Computed properties of NbRu3O8 (R-3)

The starting structure is that of RuO2 (Pa-3), with 1/4 of the Ru replaced by Nb in one ordered arrangement.

VASP relaxed the cell in PBE, with PBE PAW potentials (O, Nb_sv, Ru_pv), a 520 eV cutoff, Gaussian smearing of 0.1 eV. A copy was also relaxed with the machine-learned potential MACE-MPA-0.

Computing times, on virtual CPUs of a shared server
Method | k-points | One run
PBE (VASP) | 7×7×7 | 2.4 min on 2 CPUs
MACE-MPA-0 | n/a | under 1 s on 1 CPU
One run is the wall time to compute the 12-atom cell from scratch, at fixed geometry with those k-points, plus any analysis of its bands, orbitals and charges, which differs between methods.

A machine-learned potential finds that this structure, once disturbed, distorts and gains at least 18 meV per atom. The density of states is a broadened average over interpolated bands, and can be 20% or more from the value at the Fermi level itself.

The crystal is trigonal (R-3). Its primitive cell in extended XYZ format, in Å:
12
Lattice="2.0166 2.8417 -3.4929 -4.0332 2.8417 0 2.0166 2.8417 3.4929" pbc="T T T"
O -1.631 3.268 0.697
O 0 7.195 0
O 1.419 3.268 1.064
O 0.212 3.268 -1.76
O -0.212 5.257 1.76
O -1.419 5.257 -1.064
O 0 1.33 0
O 1.631 5.257 -0.697
Nb 0 4.263 0
Ru 1.008 1.421 -1.746
Ru -2.017 1.421 0
Ru 1.008 1.421 1.746

At 0 K, MACE-MPA-0 finds it unstable, with imaginary vibration at the zone centre (down to 158i cm⁻¹).

Method | Formation energy (eV/atom) | Volume per atom (Å³) | Bulk modulus (GPa) | Density of states within 0.4 eV of E_F (states/eV per atom)
PBE | −1.343 | 10.01 | n/a | 0.68
MACE-MPA-0 | −1.430 | 10.35 | 262 | n/a

It has no band gap in PBE, and the states at the Fermi level are mainly Ru d and O p. The tight-binding model GFN1-xTB disagrees on the bulk modulus, giving 145 GPa.